Computed properties of MgZnSn (P63/mmc)

MgZnSn was derived from BaZnSn (P63/mmc) by replacing Ba by Mg.

The geometry is from r2SCAN (our DFT code, 500 eV cutoff) under symmetry constraints. Values from PBEsol (our DFT code) follow a separate relaxation.

Computing times, on virtual CPUs of a shared AMD EPYC server
Method | k-points | One run
r2SCAN (our DFT code) | 10×10×4 | 27 s on 1 CPU
PBEsol (our DFT code) | 10×10×4 | 14 s on 1 CPU
r2SCAN-L (VASP) | 10×10×4 | not given
r2SCAN+SOC (our DFT code) | 10×10×4 | 43 s on 1 CPU
HSE06 (our DFT code) | 8×8×3 | 62 s on 2 CPUs
One run is the wall time to compute the 6-atom cell from scratch, at fixed geometry with those k-points, plus any analysis of its bands, orbitals and charges, which differs between methods.

The cell's proportions changed by 70% as it relaxed. A machine-learned potential finds that this structure, once disturbed, distorts and gains at least 5 meV per atom. The plasma energy is the unscreened one, from the bands' slopes on the Fermi surface, which was sampled on a fine grid of its own, and not on the k-mesh. It is not the plasmon's energy, which is shifted by transitions between bands. Among metals that have been measured, Drude fits to optical data mostly come within 10% of such values for simple and noble metals. They are up to about 40% lower for transition metals and their compounds, and lower still for strongly correlated ones. The mean over directions is a root mean square. The product ρλ of resistivity and mean free path follows from the Fermi surface alone, which was sampled on a fine grid of its own, and not on the k-mesh. It assumes one mean free path λ for all electrons, and gives neither ρ nor λ by itself. The smaller it is, the less resistivity a thin film's or wire's surfaces add. As a guide to real films it is rough: among metals that have been measured, fits to resistivity against thickness match it for some, and are larger for most, at times tenfold. The mean over directions is a harmonic one.

data_MgZnSn
_symmetry_space_group_name_H-M 'P63/mmc'
_symmetry_Int_Tables_number 194
_cell_length_a 4.825
_cell_length_b 4.825
_cell_length_c 6.072
_cell_angle_alpha 90
_cell_angle_beta 90
_cell_angle_gamma 120
loop_
_atom_site_label
_atom_site_fract_x
_atom_site_fract_y
_atom_site_fract_z
Zn1 0.3333 0.6667 0.25
Sn1 0.6667 0.3333 0.25
Mg1 0 0 0

Formation energy (eV/atom): r2SCAN gives 0.003, PBEsol gives −0.059
Volume per atom (Å³): r2SCAN gives 20.40, PBEsol gives 20.17
Drude plasma energy (mean over directions), in eV: r2SCAN gives 8.24, PBEsol gives 8.21
Resistivity times mean free path, ρλ (mean over directions), in 10⁻¹⁶ Ω m²: r2SCAN gives 9.4, PBEsol gives 9.2

It has no band gap in r2SCAN. It has none in HSE06 either.

At 0 K, the machine-learned potential PET-OMAD-S finds almost no stiffness against one strain.